Relaxed structures: Zr2TiS4Se2

A uniaxial stress strained Zr2TiS4Se2 along [11-20]. Positive strain is tensile. The atoms and the rest of the lattice relaxed, so that the only stress is the imposed one.

Zr2TiS4Se2 (P3m1), +1% uniaxial strain along [11-20], relaxed in HSE06+D3 (VASP):
{"group": "Cm", "cell": {"a": 6.255, "b": 3.654, "c": 18.132, "beta": 90.17}, "sites": [["S", "2a", 0.1663, 0.5, 0.4123], ["S", "2a", 0.1666, 0.5, 0.755], ["S", "2a", 0.1666, 0.5, 0.0698], ["S", "2a", 0.3327, 0, 0.9266], ["Se", "2a", 0.3334, 0, 0.2427], ["Se", "2a", 0.3336, 0, 0.5854], ["Ti", "2a", 0.4997, 0.5, 0.9982], ["Zr", "2a", 0.0005, 0, 0.3336], ["Zr", "2a", 0.0007, 0, 0.6763]]}

Zr2TiS4Se2 (P3m1), +1% uniaxial strain along [11-20], relaxed in rev-vdW-DF2 (VASP):
{"group": "Cm", "cell": {"a": 6.249, "b": 3.651, "c": 17.53, "beta": 90.17}, "sites": [["S", "2a", 0.1661, 0.5, 0.4158], ["S", "2a", 0.1663, 0.5, 0.7598], ["S", "2a", 0.1671, 0.5, 0.0736], ["S", "2a", 0.3335, 0, 0.9228], ["Se", "2a", 0.3334, 0, 0.2375], ["Se", "2a", 0.3336, 0, 0.5816], ["Ti", "2a", 0.4995, 0.5, 0.9981], ["Zr", "2a", 0.0002, 0, 0.3333], ["Zr", "2a", 0.0003, 0, 0.6775]]}

Zr2TiS4Se2 (P3m1), +1% uniaxial strain along [11-20], relaxed in r2SCAN+D3(BJ) (VASP):
{"group": "Cm", "cell": {"a": 6.277, "b": 3.668, "c": 17.616, "beta": 90.19}, "sites": [["S", "2a", 0.1666, 0.5, 0.7583], ["S", "2a", 0.1666, 0.5, 0.4142], ["S", "2a", 0.1669, 0.5, 0.072], ["S", "2a", 0.3329, 0, 0.924], ["Se", "2a", 0.3336, 0, 0.2394], ["Se", "2a", 0.3336, 0, 0.5836], ["Ti", "2a", 0.4992, 0.5, 0.998], ["Zr", "2a", 0.0004, 0, 0.6773], ["Zr", "2a", 0.0004, 0, 0.3332]]}

Zr2TiS4Se2 (P3m1), +2% uniaxial strain along [11-20], relaxed in HSE06+D3 (VASP):
{"group": "Cm", "cell": {"a": 6.242, "b": 3.691, "c": 18.105, "beta": 90.38}, "sites": [["S", "2a", 0.1665, 0.5, 0.412], ["S", "2a", 0.1665, 0.5, 0.7548], ["S", "2a", 0.1667, 0.5, 0.0696], ["S", "2a", 0.3319, 0, 0.9268], ["Se", "2a", 0.3337, 0, 0.2428], ["Se", "2a", 0.3338, 0, 0.5858], ["Ti", "2a", 0.499, 0.5, 0.9982], ["Zr", "2a", 0.0008, 0, 0.6765], ["Zr", "2a", 0.001, 0, 0.3335]]}

Zr2TiS4Se2 (P3m1), +2% uniaxial strain along [11-20], relaxed in rev-vdW-DF2 (VASP):
{"group": "Cm", "cell": {"a": 6.235, "b": 3.687, "c": 17.5, "beta": 90.36}, "sites": [["S", "2a", 0.1657, 0.5, 0.4155], ["S", "2a", 0.1659, 0.5, 0.7596], ["S", "2a", 0.1677, 0.5, 0.0734], ["S", "2a", 0.3336, 0, 0.9231], ["Se", "2a", 0.3335, 0, 0.2376], ["Se", "2a", 0.3337, 0, 0.5818], ["Ti", "2a", 0.4987, 0.5, 0.9981], ["Zr", "2a", 0.0006, 0, 0.3332], ["Zr", "2a", 0.0006, 0, 0.6776]]}

Zr2TiS4Se2 (P3m1), +2% uniaxial strain along [11-20], relaxed in r2SCAN+D3(BJ) (VASP):
{"group": "Cm", "cell": {"a": 6.264, "b": 3.704, "c": 17.582, "beta": 90.39}, "sites": [["S", "2a", 0.1663, 0.5, 0.7581], ["S", "2a", 0.1664, 0.5, 0.414], ["S", "2a", 0.1673, 0.5, 0.0718], ["S", "2a", 0.3325, 0, 0.9243], ["Se", "2a", 0.3336, 0, 0.5838], ["Se", "2a", 0.3337, 0, 0.2396], ["Ti", "2a", 0.4987, 0.5, 0.998], ["Zr", "2a", 0.0007, 0, 0.6774], ["Zr", "2a", 0.0009, 0, 0.3332]]}

Zr2TiS4Se2 (P3m1), +3% uniaxial strain along [11-20], relaxed in HSE06+D3 (VASP):
{"group": "Cm", "cell": {"a": 6.229, "b": 3.727, "c": 18.063, "beta": 90.57}, "sites": [["S", "2a", 0.1661, 0.5, 0.7548], ["S", "2a", 0.1665, 0.5, 0.4117], ["S", "2a", 0.1669, 0.5, 0.0694], ["S", "2a", 0.3313, 0, 0.9271], ["Se", "2a", 0.3336, 0, 0.586], ["Se", "2a", 0.334, 0, 0.2429], ["Ti", "2a", 0.4991, 0.5, 0.9982], ["Zr", "2a", 0.0012, 0, 0.6766], ["Zr", "2a", 0.0015, 0, 0.3335]]}

Zr2TiS4Se2 (P3m1), +3% uniaxial strain along [11-20], relaxed in rev-vdW-DF2 (VASP):
{"group": "Cm", "cell": {"a": 6.222, "b": 3.723, "c": 17.468, "beta": 90.59}, "sites": [["S", "2a", 0.1658, 0.5, 0.4152], ["S", "2a", 0.166, 0.5, 0.7594], ["S", "2a", 0.1697, 0.5, 0.0734], ["S", "2a", 0.335, 0, 0.9234], ["Se", "2a", 0.3336, 0, 0.2377], ["Se", "2a", 0.3339, 0, 0.5821], ["Ti", "2a", 0.4935, 0.5, 0.998], ["Zr", "2a", 0.0012, 0, 0.6777], ["Zr", "2a", 0.0012, 0, 0.3332]]}

Zr2TiS4Se2 (P3m1), +3% uniaxial strain along [11-20], relaxed in r2SCAN+D3(BJ) (VASP):
{"group": "Cm", "cell": {"a": 6.251, "b": 3.74, "c": 17.545, "beta": 90.6}, "sites": [["S", "2a", 0.1661, 0.5, 0.758], ["S", "2a", 0.1663, 0.5, 0.4137], ["S", "2a", 0.1675, 0.5, 0.0716], ["S", "2a", 0.3319, 0, 0.9245], ["Se", "2a", 0.3336, 0, 0.584], ["Se", "2a", 0.3338, 0, 0.2397], ["Ti", "2a", 0.4987, 0.5, 0.998], ["Zr", "2a", 0.001, 0, 0.6775], ["Zr", "2a", 0.0013, 0, 0.3331]]}

Zr2TiS4Se2 (P3m1), +3% uniaxial strain along [11-20], other dimensions held, relaxed in HSE06+D3 (VASP):
{"group": "Cm", "cell": {"a": 6.267, "b": 3.727, "c": 18.158, "beta": 90.0}, "sites": [["S", "2a", 0.1614, 0.5, 0.5889], ["S", "2a", 0.1641, 0.5, 0.246], ["S", "2a", 0.1686, 0.5, 0.9312], ["S", "2a", 0.3366, 0, 0.0723], ["Se", "2a", 0.3326, 0, 0.7564], ["Se", "2a", 0.3353, 0, 0.4134], ["Ti", "2a", 0.0028, 0, 0.0018], ["Zr", "2a", 0.0006, 0, 0.3235], ["Zr", "2a", 0.498, 0.5, 0.6665]]}

Zr2TiS4Se2 (P3m1), +3% uniaxial strain along [11-20], other dimensions held, relaxed in rev-vdW-DF2 (VASP):
{"group": "Cm", "cell": {"a": 6.261, "b": 3.723, "c": 17.56, "beta": 90.0}, "sites": [["S", "2a", 0.1633, 0.5, 0.5856], ["S", "2a", 0.1638, 0.5, 0.2413], ["S", "2a", 0.1672, 0.5, 0.9273], ["S", "2a", 0.3356, 0, 0.076], ["Se", "2a", 0.3348, 0, 0.7616], ["Se", "2a", 0.3353, 0, 0.4172], ["Ti", "2a", 0.4991, 0.5, 0.0018], ["Zr", "2a", 0.0003, 0, 0.6668], ["Zr", "2a", 0.0006, 0, 0.3224]]}

Zr2TiS4Se2 (P3m1), +3% uniaxial strain along [11-20], other dimensions held, relaxed in r2SCAN+D3(BJ) (VASP):
{"group": "Cm", "cell": {"a": 6.289, "b": 3.74, "c": 17.648, "beta": 90.0}, "sites": [["S", "2a", 0.1637, 0.5, 0.587], ["S", "2a", 0.164, 0.5, 0.2428], ["S", "2a", 0.1665, 0.5, 0.929], ["S", "2a", 0.3345, 0, 0.0748], ["Se", "2a", 0.3349, 0, 0.7596], ["Se", "2a", 0.3352, 0, 0.4153], ["Ti", "2a", 0.0005, 0, 0.0019], ["Zr", "2a", 0.0002, 0, 0.6669], ["Zr", "2a", 0.0005, 0, 0.3226]]}
